Relaxed structures: InGa5Te5Se

Biaxial strain was applied to a sheet of InGa5Te5Se in its plane. Positive strain is tensile. Only the atoms relaxed in the strained cells.

A sheet of InGa5Te5Se, relaxed in PBE (VASP):
12
Lattice="12.1247 -0.0008 0 -0.7017 4.0657 0 0 0 18.449" pbc="T T F"
Te 5.081 2.97 6.465
Te 1.735 0.299 7.325
Te 9 1.553 7.434
Ga 4.343 0.75 7.811
Ga 7.105 3.32 8.21
Ga 0.816 2.234 9.003
Ga 10.585 1.827 9.634
In 4.353 0.751 10.432
Ga 7.074 3.314 10.69
Te 2.26 2.483 11.299
Te 9.65 3.759 11.292
Se 6.535 1.128 11.918

A sheet of InGa5Te5Se, +0.75% biaxial strain in its plane, relaxed in PBE (VASP):
12
Lattice="12.216 -0.0009 0 -0.707 4.0965 0 0 0 18.449" pbc="T T F"
Te 5.11 2.991 6.483
Te 1.759 0.304 7.344
Te 9.053 1.563 7.435
Ga 4.374 0.755 7.821
Ga 7.158 3.345 8.203
Ga 0.823 2.251 9.01
Ga 10.664 1.84 9.625
In 4.386 0.757 10.441
Ga 7.13 3.34 10.681
Te 2.292 2.505 11.298
Te 9.714 3.786 11.273
Se 6.591 1.138 11.899

A sheet of InGa5Te5Se, +1.5% biaxial strain in its plane, relaxed in PBE (VASP):
12
Lattice="12.3069 -0.0009 0 -0.7123 4.127 0 0 0 18.449" pbc="T T F"
Te 5.138 3.012 6.503
Te 1.78 0.307 7.36
Te 9.107 1.572 7.435
Ga 4.402 0.76 7.832
Ga 7.213 3.37 8.196
Ga 0.829 2.268 9.016
Ga 10.742 1.854 9.616
In 4.417 0.762 10.452
Ga 7.188 3.366 10.672
Te 2.322 2.526 11.296
Te 9.781 3.813 11.254
Se 6.648 1.147 11.879

A sheet of InGa5Te5Se, +2.25% biaxial strain in its plane, relaxed in PBE (VASP):
12
Lattice="12.3979 -0.0009 0 -0.7176 4.1575 0 0 0 18.449" pbc="T T F"
Te 5.165 3.032 6.525
Te 1.801 0.311 7.378
Te 9.162 1.581 7.433
Ga 4.429 0.764 7.846
Ga 7.269 3.395 8.187
Ga 0.836 2.285 9.023
Ga 10.821 1.868 9.605
In 4.447 0.768 10.466
Ga 7.249 3.392 10.661
Te 9.849 3.841 11.235
Te 2.349 2.546 11.298
Se 6.706 1.157 11.856
